Crystal record: Y5CN4 (R-3m)

The starting structure is a calculated one from the Alexandria database (agm006130057).

The DFT code relaxed the cell in PBEsol, with the DFT code's soft PAW datasets, plane waves to 420 eV, Gaussian smearing of 0.1 eV. That geometry also served for the hybrid HSE06. A copy was also relaxed with the machine-learned potential PET-OMat-S and r2SCAN.

Computing times, on virtual CPUs of a shared Intel Xeon server
Method | k-points | One run
PBEsol | 10×10×10 | 1.7 min on 1 CPU
r2SCAN | 10×10×10 | 98 s on 1 CPU
HSE06 | 10×10×10 | 58 s on 16 CPUs
HISS | 10×10×10 | 62 s on 16 CPUs
PET-OMat-S | n/a | under 1 s on 1 CPU
One run is the wall time to compute the 10-atom cell from scratch, at fixed geometry with those k-points, plus any analysis of its bands, orbitals and charges, which differs between methods.

The formation energy's elemental references include diamond-cubic C. HSE06 tends to make a metal's bands too wide and its moments too large, so a GGA is often nearer to measurement. The density of states is a broadened average over interpolated bands, and can be 20% or more from the value at the Fermi level itself.

The crystal is trigonal, R-3m (No. 166, hexagonal axes), with a = 3.441 Å, c = 42.824 Å. Its sites are C 3b (0, 0, 1/2); N 6c (0, 0, 0.0980), 6c (0, 0, 0.3006); Y 3a (0, 0, 0), 6c (0, 0, 0.2025), 6c (0, 0, 0.3987).

At 0 K, PBEsol finds no imaginary vibration at the zone centre.

Property | PBEsol | HSE06 | PET-OMat-S | r2SCAN
Formation energy (eV/atom) | −1.465 | n/a | −1.424 | −1.595
Volume per atom (Å³) | 14.64 | n/a | 15.09 | 15.03
Bulk modulus (GPa) | 162 | n/a | 145 | 160
Density of states at E_F (states/eV per atom) | 0.24 | 0.16 | n/a | 0.22
Shear modulus (GPa) | 110 | n/a | 99 | 109
Debye temperature from elasticity (K) | 586 | n/a | 559 | 586
Highest phonon at Γ (cm⁻¹) | 550 | n/a | 532 | 565

It has no band gap in PBEsol, and the states at the Fermi level are mainly C p and Y d. It has none in HSE06 or HISS either.